Relaxed structures: Pt5Ni3

In Pt5Ni3, every Pt atom was replaced by Rh or Pd. Each began in the structure of Pt5Ni3, and the atoms and the lattice relaxed within its symmetry.

Rh5Ni3 (Cmm2), held on the lattice of Pt5Ni3, spin-polarized, relaxed in PBE (VASP):
{"group": "Cmm2", "cell": {"a": 5.451, "b": 7.62, "c": 5.426}, "sites": [["Ni", "2b", 0, 0.5, 0.7442], ["Ni", "4c", 0.25, 0.25, 0.5024], ["Rh", "2a", 0, 0, 0.2548], ["Rh", "2a", 0, 0, 0.7445], ["Rh", "2b", 0, 0.5, 0.2545], ["Rh", "4c", 0.25, 0.25, 0.9986]]}
